Relaxed structures: GeSiO4

The amount of N in GeSiO4 was varied, by putting it in place of one O atom (site 2 of 5) in cells of 36, 24 and 12 atoms. In each cell the atoms and the lattice relaxed.

GeSiO4 (C2), relaxed in PBE (GPAW):
{"group": "C2", "cell": {"a": 7.061, "b": 7.971, "c": 7.09, "beta": 102.0}, "sites": [["Ge", "4c", 0.0102, 0.0031, 0.2407], ["O", "2a", 0, 0.9459, 0], ["O", "2b", 0, 0.4528, 0.5], ["O", "4c", 0.1256, 0.199, 0.3009], ["O", "4c", 0.1447, 0.8394, 0.377], ["O", "4c", 0.2291, 0.004, 0.7155], ["Si", "4c", 0.1862, 0.3711, 0.4266]]}

N substituting for O (site 2 of 5) in GeSiO4 (C2), 4.17% N, spin-polarized, relaxed in PBE (GPAW):
{"group": "C2", "cell": {"a": 14.35, "b": 7.974, "c": 11.009, "beta": 112.57}, "sites": [["Ge", "4c", 0.0849, 0.6744, 0.9323], ["Ge", "4c", 0.0936, 0.1568, 0.4196], ["Ge", "4c", 0.2421, 0.6612, 0.7301], ["N", "2b", 0, 0.7016, 0.5], ["O", "2a", 0, 0.7491, 0], ["O", "4c", 0.0061, 0.3244, 0.3598], ["O", "4c", 0.0155, 0.6648, 0.7598], ["O", "4c", 0.0367, 0.9637, 0.3487], ["O", "4c", 0.1391, 0.4774, 0.9954], ["O", "4c", 0.1395, 0.1566, 0.5946], ["O", "4c", 0.1512, 0.2157, 0.8432], ["O", "4c", 0.1522, 0.8271, 0.6928], ["O", "4c", 0.1787, 0.1746, 0.1], ["O", "4c", 0.181, 0.8292, 0.9708], ["O", "4c", 0.182, 0.4635, 0.6965], ["O", "4c", 0.1998, 0.1987, 0.3817], ["Si", "4c", 0.0291, 0.7946, 0.6503], ["Si", "4c", 0.1174, 0.2936, 0.6935], ["Si", "4c", 0.1967, 0.3005, 0.9907]]}

N substituting for O (site 2 of 5) in GeSiO4 (C2), 6.25% N, spin-polarized, relaxed in PBE (GPAW):
{"group": "C2", "cell": {"a": 14.411, "b": 7.952, "c": 7.075, "beta": 106.06}, "sites": [["Ge", "4c", 0.1284, 0.752, 0.6495], ["Ge", "4c", 0.1334, 0.2531, 0.1369], ["N", "2a", 0, 0.7042, 0], ["O", "2b", 0, 0.2054, 0.5], ["O", "4c", 0.0546, 0.5899, 0.7055], ["O", "4c", 0.0684, 0.0891, 0.2143], ["O", "4c", 0.0955, 0.9502, 0.7251], ["O", "4c", 0.0994, 0.2593, 0.8755], ["O", "4c", 0.1136, 0.4492, 0.2392], ["O", "4c", 0.1168, 0.7492, 0.3927], ["O", "4c", 0.2442, 0.6938, 0.7919], ["Si", "4c", 0.0321, 0.1222, 0.7212], ["Si", "4c", 0.0466, 0.6192, 0.2296]]}

N substituting for O (site 2 of 5) in GeSiO4 (C2), 12.5% N, spin-polarized, relaxed in PBE (GPAW):
12
Lattice="3.5527 -3.9494 -0.0131 3.5527 3.9494 -0.0131 -1.6041 0 6.9608" pbc="T T T"
O 3.553 3.408 -0.013
Ge -0.276 0.015 1.645
O 4.036 -2.358 1.925
O 5.083 0.058 1.952
O 4.018 2.686 2.629
Si 4.21 -1.017 2.872
N 2.751 -0.344 3.467
Si 1.291 -1.017 4.063
O 1.483 2.686 4.306
O 1.465 -2.358 5.01
O 0.418 0.058 4.983
Ge 5.778 0.015 5.29
